Computed properties of RbKSb2F8 (C2)

This crystal was derived from KAsF4 (C2) by replacing 50% of the K by Rb in an ordered pattern, then replacing As by Sb.

Our DFT code relaxed the cell in r2SCAN, with our DFT code's soft PAW datasets, plane waves to 500 eV, Gaussian smearing of 0.02 eV. That geometry also served for the hybrid HSE06 (our DFT code) and the hybrid HISS+SOC (our DFT code). A copy was also relaxed with PBEsol (our DFT code).

Computing times, on virtual CPUs of a shared AMD EPYC server
Method | k-points | One run
r2SCAN (our DFT code) | 6×6×4 | 2 min on 1 CPU
PBEsol (our DFT code) | 6×6×4 | 1.7 min on 1 CPU
r2SCAN+D3(BJ) (our DFT code) | 6×6×4 | 2.3 min on 2 CPUs
HSE06 (our DFT code) | 3×3×2 | 53 s on 1 CPU
HISS+SOC (our DFT code) | 3×3×2 | 3.5 min on 2 CPUs
HSE06+BSE (VASP) | 5×5×3 | not given
One run is the wall time to compute the 12-atom cell from scratch, at fixed geometry with those k-points, plus any analysis of its bands, orbitals and charges, which differs between methods. The time of a method with +BSE in its name includes its semilocal bands and screening, but not the run whose gap it borrows.

HISS is a doubly range-separated hybrid on PBE, with exact exchange only at middle range.

Monoclinic, C2 (No. 5), with a = 12.969 Å, b = 4.674 Å, c = 7.814 Å, β = 107.8°
F 4c (0.0886, 0.458, 0.228), 4c (0.4142, 0.469, 0.293), 4c (0.2784, 0.225, 0.432), 4c (0.2250, 0.236, 0.073)
Rb 2a (0, 0.992, 0)
K 2b (0, 0.512, 1/2)
Sb 4c (0.2493, 0.036, 0.744)

K has 8 F at 2.71 to 3.04 Å; Rb has 8 F at 2.82 to 3.08 Å; Sb has 4 F at 1.95 to 2.08 Å.

At 0 K, r2SCAN finds no imaginary vibration at the zone centre, though PBEsol finds almost no stiffness against one strain.

Band gap (eV): r2SCAN gives 4.85, HSE06 gives 5.72, PBEsol gives 4.34, HISS+SOC gives 6.26
Formation energy (eV/atom): r2SCAN gives −2.708, PBEsol gives −2.526
Volume per atom (Å³): r2SCAN gives 18.79, PBEsol gives 18.81
Mean static permittivity: r2SCAN gives 6.5, PBEsol gives 8.6
Harmonic-mean electron mass (m_e): r2SCAN gives 1.427, PBEsol gives 1.617
Mean electronic permittivity: r2SCAN gives 2.29, PBEsol gives 2.43

In r2SCAN the valence edge is mainly F p and Sb s; the conduction edge is mainly Sb p. BEEF-vdW in the program VASP disagrees on the volume per atom, giving 20.65 Å³. Excitons were added by the Bethe-Salpeter equation (HSE06+BSE, in VASP), on PBEsol bands moved rigidly to the gap of HSE06. In tests, such excitons' binding energies lay up to 35% above those of published calculations. The ions are held still. In a polar crystal their screening weakens the real binding, at times severalfold if it is well under 1 eV. The equation's k-mesh and limited bands can put its refractive index 5% off, or 10% near the absorption edge. HSE06's gap is often 1 to 3 eV too narrow in a wide-gap crystal, and about 1 eV in a thin film, which puts the excitons too low by as much, and an index up to 15% too high. In HSE06+BSE, the lowest direct exciton's binding energy is 1.72 eV, the lowest bright exciton's energy is 4.06 eV and the mean refractive index at 589 nm is 1.69. The binding energy counts from the smallest direct gap, and that exciton is bright.